Relaxed structures: AuSb2

Films of AuSb2 with (001) faces were cut to different thicknesses. Each has the bulk's composition, and bare surfaces. The in-plane lattice was held at the bulk's, and all atoms relaxed.

The (001) surface of AuSb2 (Pa-3), 6.8 Å film, relaxed in PBE (VASP):
12
Lattice="6.7813 0 0 0 6.7813 0 0 0 18.0738" pbc="T T F"
Sb 5.85 2.476 6.543
Sb 4.322 5.866 6.543
Au 6.717 0.048 7.496
Au 3.455 3.438 7.496
Sb 2.553 0.867 7.931
Sb 0.838 4.258 7.931
Sb 5.944 0.867 10.143
Sb 4.228 4.258 10.143
Au 3.327 0.048 10.578
Au 0.064 3.438 10.578
Sb 2.459 2.476 11.531
Sb 0.931 5.866 11.531
